Crystal record: Pd2Pt2Cd8Mg3Zn (Fmm2)

This crystal was modelled from PtCd2Zn (Pmm2; itself made from AuCd by substitution) by making a 1 + 1 superlattice of Pt and Pd (001) planes (on the ordered crystal's own axes), then replacing 75% of the Zn by Mg in an ordered pattern.

Structure relaxed by PBE in a DFT program. Relaxed separately: the machine-learned potential PET-OMAD-S.

Computing times, on virtual CPUs of a shared Intel Xeon (Granite Rapids) server
Method | k-points | One run
PBE | 6×6×6 | 2.6 min on 4 CPUs
r2SCAN | 6×6×6 | 3.7 min on 2 CPUs
PET-OMAD-S | n/a | under 1 s on 1 CPU
One run is the wall time to compute the 16-atom cell from scratch, at fixed geometry with those k-points, plus any analysis of its bands, orbitals and charges, which differs between methods.

The density of states is a broadened average over interpolated bands, and can be 20% or more from the value at the Fermi level itself.

The crystal is orthorhombic (Fmm2). Its primitive cell in POSCAR format:
Pd2Pt2Cd8Mg3Zn
1.0
3.1008 -4.6752 0
3.1008 4.6752 0
-3.1008 0 10.2613
Mg Zn Cd Pd Pt
3 1 8 2 2
Direct
0.9626 0.9626 0.4252
0.4627 0.4627 0.4254
0.7133 0.7133 0.9266
0.2133 0.2133 0.9265
0.9156 0.4156 0.3311
0.4156 0.9156 0.3311
0.1683 0.6683 0.8366
0.6683 0.1683 0.8366
0.5808 0.5808 0.1622
0.0814 0.0814 0.1622
0.836 0.836 0.6671
0.3311 0.3311 0.6671
0.0402 0.5353 0.0755
0.5353 0.0402 0.0755
0.289 0.7867 0.5757
0.7867 0.289 0.5757

At 0 K, PET-OMAD-S finds no imaginary vibration in a supercell of 64 atoms.

Property | Method and value
Formation energy (eV/atom) | PBE gives −0.249, PET-OMAD-S gives −0.271
Volume per atom (Å³) | PBE gives 18.59, PET-OMAD-S gives 17.49
Bulk modulus (GPa) | PET-OMAD-S gives 98
Density of states within 0.4 eV of E_F (states/eV per atom) | PBE gives 0.37

It has no band gap in PBE.